Crystal record: TiW2NbO8 (P2/m)

The starting structure is that of TiO2 (P4_2/mnm), with 1/2 of the Ti replaced by W and 1/4 of the Ti replaced by Nb in one ordered arrangement.

Method
We optimised the atoms and lattice with plane-wave PBEsol in VASP, keeping the symmetry.

Computing times, on virtual CPUs of a shared server
Method | k-points | One run
PBEsol (VASP) | 6×11×3 | 3.7 min on 4 CPUs
r2SCAN (VASP) | 6×11×3 | 7.3 min on 8 CPUs
One run is the wall time to compute the 12-atom cell from scratch, at fixed geometry with those k-points, plus any analysis of its bands, orbitals and charges, which differs between methods.

The density of states is a broadened average over interpolated bands, and can be 20% or more from the value at the Fermi level itself. The k-mesh alone can make changes of about 3% in the density of states, so its trend here is hardly resolved.

Structure
data_TiW2NbO8
_symmetry_space_group_name_H-M 'P2/m'
_symmetry_Int_Tables_number 10
_cell_length_a 4.868
_cell_length_b 2.799
_cell_length_c 9.731
_cell_angle_alpha 90
_cell_angle_beta 91.2
_cell_angle_gamma 90
loop_
_atom_site_label
_atom_site_fract_x
_atom_site_fract_y
_atom_site_fract_z
O1 0.2822 0.5 0.3503
O2 0.2281 0 0.6109
O3 0.1963 0 0.1022
O4 0.7031 0.5 0.1394
Ti1 0 0.5 0
Nb1 0 0.5 0.5
W1 0.4946 0 0.2431

Properties
Formation energy (eV/atom): PBEsol gives −2.406
Volume per atom (Å³): PBEsol gives 11.05
Density of states within 0.4 eV of E_F (states/eV per atom): PBEsol gives 0.49

It has no band gap in PBEsol, and the states at the Fermi level are mainly W d and Ti d. The machine-learned potential MACE-MPA-0 has no result, as it relaxes the parent to another structure.